Relaxed structures: Ga7AlAs7Sb

In Ga7AlAs7Sb, every Sb atom was replaced by P or Bi. Each began in the structure of Ga7AlAs7Sb, and the atoms and the lattice relaxed within its symmetry.

Ga7AlAs7Sb (R3m), relaxed in PBEsol:
{"group": "R3m", "cell": {"a": 4.045, "c": 79.277}, "sites": [["Al", "3a", 0, 0, 0.4997], ["As", "3a", 0, 0, 0.0943], ["As", "3a", 0, 0, 0.2175], ["As", "3a", 0, 0, 0.3456], ["As", "3a", 0, 0, 0.4687], ["As", "3a", 0, 0, 0.5919], ["As", "3a", 0, 0, 0.72], ["As", "3a", 0, 0, 0.8431], ["Ga", "3a", 0, 0, 0.0022], ["Ga", "3a", 0, 0, 0.1253], ["Ga", "3a", 0, 0, 0.2485], ["Ga", "3a", 0, 0, 0.3766], ["Ga", "3a", 0, 0, 0.6226], ["Ga", "3a", 0, 0, 0.751], ["Ga", "3a", 0, 0, 0.8741], ["Sb", "3a", 0, 0, 0.969]]}

Ga7AlAs7Sb (R3m), relaxed in r2SCAN+D3(BJ):
{"group": "R3m", "cell": {"a": 4.031, "c": 79.001}, "sites": [["Al", "3a", 0, 0, 0.5002], ["As", "3a", 0, 0, 0.1569], ["As", "3a", 0, 0, 0.28], ["As", "3a", 0, 0, 0.4081], ["As", "3a", 0, 0, 0.5312], ["As", "3a", 0, 0, 0.6544], ["As", "3a", 0, 0, 0.7825], ["As", "3a", 0, 0, 0.9057], ["Ga", "3a", 0, 0, 0.1259], ["Ga", "3a", 0, 0, 0.2491], ["Ga", "3a", 0, 0, 0.3774], ["Ga", "3a", 0, 0, 0.6234], ["Ga", "3a", 0, 0, 0.7515], ["Ga", "3a", 0, 0, 0.8747], ["Ga", "3a", 0, 0, 0.9978], ["Sb", "3a", 0, 0, 0.0311]]}

Ga7AlAs7P (R3m), relaxed in PBEsol:
{"group": "R3m", "cell": {"a": 3.984, "c": 78.041}, "sites": [["Al", "3a", 0, 0, 0.5002], ["As", "3a", 0, 0, 0.0934], ["As", "3a", 0, 0, 0.2194], ["As", "3a", 0, 0, 0.3429], ["As", "3a", 0, 0, 0.4687], ["As", "3a", 0, 0, 0.5946], ["As", "3a", 0, 0, 0.7181], ["As", "3a", 0, 0, 0.8441], ["Ga", "3a", 0, 0, 0.1247], ["Ga", "3a", 0, 0, 0.2508], ["Ga", "3a", 0, 0, 0.3743], ["Ga", "3a", 0, 0, 0.6261], ["Ga", "3a", 0, 0, 0.7495], ["Ga", "3a", 0, 0, 0.8755], ["Ga", "3a", 0, 0, 0.999], ["P", "3a", 0, 0, 0.9687]]}

Ga7AlAs7Bi (R3m), relaxed in PBEsol:
{"group": "R3m", "cell": {"a": 4.061, "c": 79.763}, "sites": [["Al", "3a", 0, 0, 0.4995], ["As", "3a", 0, 0, 0.0946], ["As", "3a", 0, 0, 0.2168], ["As", "3a", 0, 0, 0.3467], ["As", "3a", 0, 0, 0.4686], ["As", "3a", 0, 0, 0.5908], ["As", "3a", 0, 0, 0.7207], ["As", "3a", 0, 0, 0.8427], ["Bi", "3a", 0, 0, 0.9694], ["Ga", "3a", 0, 0, 0.0036], ["Ga", "3a", 0, 0, 0.1254], ["Ga", "3a", 0, 0, 0.2475], ["Ga", "3a", 0, 0, 0.3776], ["Ga", "3a", 0, 0, 0.6213], ["Ga", "3a", 0, 0, 0.7515], ["Ga", "3a", 0, 0, 0.8735]]}

Ga7AlAs7Bi (R3m), relaxed in r2SCAN+D3(BJ):
{"group": "R3m", "cell": {"a": 4.047, "c": 79.495}, "sites": [["Al", "3a", 0, 0, 0.5005], ["As", "3a", 0, 0, 0.1574], ["As", "3a", 0, 0, 0.2793], ["As", "3a", 0, 0, 0.4091], ["As", "3a", 0, 0, 0.5313], ["As", "3a", 0, 0, 0.6534], ["As", "3a", 0, 0, 0.7832], ["As", "3a", 0, 0, 0.9054], ["Bi", "3a", 0, 0, 0.0307], ["Ga", "3a", 0, 0, 0.1265], ["Ga", "3a", 0, 0, 0.2485], ["Ga", "3a", 0, 0, 0.3787], ["Ga", "3a", 0, 0, 0.6224], ["Ga", "3a", 0, 0, 0.7525], ["Ga", "3a", 0, 0, 0.8746], ["Ga", "3a", 0, 0, 0.9964]]}
